Crystal record: K6MnO4 (P63mc)

This crystal was built from Na6MnO4 (P63mc) by replacing Na by K.

We optimised the atoms and lattice with plane-wave PBEsol, keeping the symmetry. For comparison we relaxed it with the machine-learned potential PET-OMat-S.

Computing times, on virtual CPUs of a shared Intel Xeon (Granite Rapids) server
Method | k-points | One run
PBEsol | 5×5×5 | 1.8 min on 6 CPUs
r2SCAN | 5×5×5 | 4.3 min on 2 CPUs
PET-OMat-S | n/a | under 1 s on 1 CPU
One run is the wall time to compute the 22-atom cell from scratch, at fixed geometry with those k-points, plus any analysis of its bands, orbitals and charges, which differs between methods.

The formation energy's elemental references include antiferromagnetic fcc Mn. Bulk K6MnO4 was computed with parallel spins. At its relaxed geometry under PBEsol, one antiparallel start ends within 15 meV per magnetic atom, so the true order is left open.

The crystal is hexagonal, P63mc (No. 186), with a = 8.488 Å, c = 6.531 Å. Its sites are O 2b (1/3, 2/3, 0.443), 6c (0.4061, 0.2030, 0.351); K 6c (0.0737, 0.5368, 0.143), 6c (0.1444, 0.2888, 0.472); Mn 2b (2/3, 1/3, 0.251).

At 0 K, PET-OMat-S finds no imaginary vibration in a supercell of 44 atoms.

Property | Method and value
Formation energy (eV/atom) | PBEsol gives −1.187
Spin moment per atom (μB) | PBEsol gives 0.45
Volume per atom (Å³) | PBEsol gives 18.52, PET-OMat-S gives 19.88
Bulk modulus (GPa) | PET-OMat-S gives 30

It has no band gap in PBEsol.